Relaxed structures: Ti4VPd3

Films of Ti4VPd3 with (110) faces were cut to different thicknesses. Each has the bulk's composition, and bare surfaces. The in-plane lattice was held at the bulk's, and all atoms relaxed.

The (110) surface of Ti4VPd3 (P4/mmm), 4.1 Å film, spin-polarized, relaxed in r2SCAN:
16
Lattice="14.617 0 0 0 4.0968 0 0 0 15.0315" pbc="T T F"
Ti 1.772 2.048 6.397
Ti 12.845 2.048 6.397
Pd 3.395 0 6.604
Pd 7.309 0 6.61
Pd 11.222 0 6.604
Ti 5.406 2.048 6.599
Ti 9.211 2.048 6.599
V 0 0 6.833
V 0 2.048 8.199
Ti 5.406 0 8.433
Ti 9.211 0 8.433
Pd 3.395 2.048 8.428
Pd 7.309 2.048 8.421
Pd 11.222 2.048 8.428
Ti 1.772 0 8.634
Ti 12.845 0 8.634

The (110) surface of Ti4VPd3 (P4/mmm), 4.1 Å film, spin-polarized, relaxed in PBEsol:
16
Lattice="14.5158 0 0 0 4.0621 0 0 0 15.0315" pbc="T T F"
Ti 1.756 2.031 6.385
Ti 12.759 2.031 6.385
Pd 3.38 0 6.629
Pd 7.258 0 6.639
Pd 11.136 0 6.629
Ti 5.36 2.031 6.595
Ti 9.156 2.031 6.595
V 0 0 6.852
V 0 2.031 8.18
Ti 5.36 0 8.436
Ti 9.156 0 8.436
Pd 3.38 2.031 8.403
Pd 7.258 2.031 8.393
Pd 11.136 2.031 8.403
Ti 1.756 0 8.647
Ti 12.759 0 8.647

The (110) surface of Ti4VPd3 (P4/mmm), 6.1 Å film, relaxed in r2SCAN:
24
Lattice="14.617 0 0 0 4.0968 0 0 0 17.0629" pbc="T T F"
Ti 1.626 2.048 6.36
Ti 12.991 2.048 6.36
Pd 3.606 0 6.534
Pd 11.011 0 6.534
Pd 7.309 0 6.598
Ti 5.441 2.048 6.636
Ti 9.176 2.048 6.636
V 0 0 6.94
Ti 1.982 0 8.531
Ti 5.443 0 8.531
Ti 9.174 0 8.531
Ti 12.635 0 8.531
V 0 2.048 8.531
Pd 3.442 2.048 8.531
Pd 7.309 2.048 8.531
Pd 11.175 2.048 8.531
V 0 0 10.123
Ti 5.441 2.048 10.427
Ti 9.176 2.048 10.427
Pd 3.606 0 10.529
Pd 7.309 0 10.465
Pd 11.011 0 10.529
Ti 1.626 2.048 10.703
Ti 12.991 2.048 10.703

The (110) surface of Ti4VPd3 (P4/mmm), 6.1 Å film, relaxed in PBEsol:
24
Lattice="14.5158 0 0 0 4.0621 0 0 0 17.0629" pbc="T T F"
Ti 1.638 2.031 6.378
Ti 12.878 2.031 6.378
Pd 3.579 0 6.554
Pd 7.258 0 6.618
Pd 10.937 0 6.554
Ti 5.408 2.031 6.638
Ti 9.108 2.031 6.638
V 0 0 6.956
Ti 1.96 0 8.531
Ti 5.403 0 8.531
Ti 9.113 0 8.531
Ti 12.556 0 8.531
V 0 2.031 8.531
Pd 3.43 2.031 8.531
Pd 7.258 2.031 8.531
Pd 11.086 2.031 8.531
V 0 0 10.107
Pd 7.258 0 10.445
Ti 5.408 2.031 10.425
Ti 9.108 2.031 10.425
Pd 3.579 0 10.509
Pd 10.937 0 10.509
Ti 1.638 2.031 10.684
Ti 12.878 2.031 10.684

The (110) surface of Ti4VPd3 (P4/mmm), 8.1 Å film, relaxed in r2SCAN:
32
Lattice="14.617 0 0 0 4.0968 0 0 0 19.0944" pbc="T T F"
Ti 1.8 2.048 6.299
Ti 12.817 2.048 6.299
V 0 0 6.645
Pd 3.59 0 6.612
Pd 11.027 0 6.612
Ti 5.418 2.048 6.599
Ti 9.199 2.048 6.599
Pd 7.309 0 6.701
V 0 2.048 8.36
Ti 1.697 0 8.476
Ti 12.92 0 8.476
Pd 3.376 2.048 8.519
Pd 7.309 2.048 8.544
Pd 11.241 2.048 8.519
Ti 5.399 0 8.602
Ti 9.218 0 8.602
Ti 5.399 2.048 10.492
Ti 9.218 2.048 10.492
Pd 3.376 0 10.575
Pd 7.309 0 10.55
Pd 11.241 0 10.575
Ti 1.697 2.048 10.618
Ti 12.92 2.048 10.618
V 0 0 10.734
V 0 2.048 12.449
Pd 7.309 2.048 12.393
Ti 5.418 0 12.495
Ti 9.199 0 12.495
Pd 3.59 2.048 12.482
Pd 11.027 2.048 12.482
Ti 1.8 0 12.796
Ti 12.817 0 12.796

The (110) surface of Ti4VPd3 (P4/mmm), 8.1 Å film, relaxed in PBEsol:
32
Lattice="14.5158 0 0 0 4.0621 0 0 0 19.0944" pbc="T T F"
Ti 1.755 2.031 6.312
Ti 12.761 2.031 6.312
V 0 0 6.643
Pd 3.54 0 6.634
Pd 10.976 0 6.634
Pd 7.258 0 6.724
Ti 5.368 2.031 6.657
Ti 9.147 2.031 6.657
V 0 2.031 8.37
Ti 1.666 0 8.479
Ti 12.85 0 8.479
Pd 3.343 2.031 8.528
Pd 11.173 2.031 8.528
Ti 5.35 0 8.616
Ti 9.166 0 8.616
Pd 7.258 2.031 8.557
Pd 7.258 0 10.538
Ti 5.35 2.031 10.479
Ti 9.166 2.031 10.479
Pd 3.343 0 10.567
Pd 11.173 0 10.567
Ti 1.666 2.031 10.615
Ti 12.85 2.031 10.615
V 0 0 10.725
Ti 5.368 0 12.438
Ti 9.147 0 12.438
Pd 7.258 2.031 12.37
V 0 2.031 12.451
Pd 3.54 2.031 12.46
Pd 10.976 2.031 12.46
Ti 1.755 0 12.783
Ti 12.761 0 12.783

The (110) surface of Ti4VPd3 (P4/mmm), 10.2 Å film, spin-polarized, relaxed in r2SCAN (doubtful):
40
Lattice="14.617 0 0 0 4.0968 0 0 0 21.1259" pbc="T T F"
Ti 1.878 2.048 6.207
Ti 12.739 2.048 6.207
V 0 0 6.31
Pd 3.612 0 6.585
Pd 11.005 0 6.585
Ti 5.449 2.048 6.601
Ti 9.168 2.048 6.601
Pd 7.309 0 6.739
V 0 2.048 8.238
Ti 1.689 0 8.36
Ti 12.928 0 8.36
Pd 3.382 2.048 8.525
Pd 11.235 2.048 8.525
Ti 5.396 0 8.593
Ti 9.221 0 8.593
Pd 7.309 2.048 8.626
V 0 0 10.563
Pd 3.344 0 10.563
Pd 7.309 0 10.563
Pd 11.273 0 10.563
Ti 1.623 2.048 10.563
Ti 5.328 2.048 10.563
Ti 9.289 2.048 10.563
Ti 12.994 2.048 10.563
Ti 5.396 0 12.533
Ti 9.221 0 12.533
Pd 7.309 2.048 12.5
Pd 3.382 2.048 12.601
Pd 11.235 2.048 12.601
Ti 1.689 0 12.766
Ti 12.928 0 12.766
V 0 2.048 12.888
Pd 7.309 0 14.387
Pd 3.612 0 14.541
Pd 11.005 0 14.541
Ti 5.449 2.048 14.525
Ti 9.168 2.048 14.525
V 0 0 14.816
Ti 1.878 2.048 14.919
Ti 12.739 2.048 14.919

The (110) surface of Ti4VPd3 (P4/mmm), 10.2 Å film, spin-polarized, relaxed in PBEsol:
40
Lattice="14.5158 0 0 0 4.0621 0 0 0 21.1259" pbc="T T F"
Ti 1.787 2.031 6.296
Ti 12.729 2.031 6.296
V 0 0 6.448
Pd 3.559 0 6.634
Pd 10.957 0 6.634
Ti 5.4 2.031 6.714
Ti 9.116 2.031 6.714
Pd 7.258 0 6.797
V 0 2.031 8.283
Ti 1.625 0 8.418
Ti 12.891 0 8.418
Pd 3.339 2.031 8.536
Pd 11.177 2.031 8.536
Ti 5.344 0 8.637
Ti 9.172 0 8.637
Pd 7.258 2.031 8.655
V 0 0 10.563
Pd 3.322 0 10.563
Pd 7.258 0 10.563
Pd 11.194 0 10.563
Ti 1.551 2.031 10.563
Ti 5.277 2.031 10.563
Ti 9.239 2.031 10.563
Ti 12.965 2.031 10.563
Ti 5.344 0 12.489
Ti 9.172 0 12.489
Pd 7.258 2.031 12.471
Pd 3.339 2.031 12.59
Pd 11.177 2.031 12.59
Ti 1.625 0 12.708
Ti 12.891 0 12.708
V 0 2.031 12.843
Pd 7.258 0 14.329
Ti 5.4 2.031 14.412
Ti 9.116 2.031 14.412
Pd 3.559 0 14.491
Pd 10.957 0 14.491
V 0 0 14.678
Ti 1.787 2.031 14.83
Ti 12.729 2.031 14.83
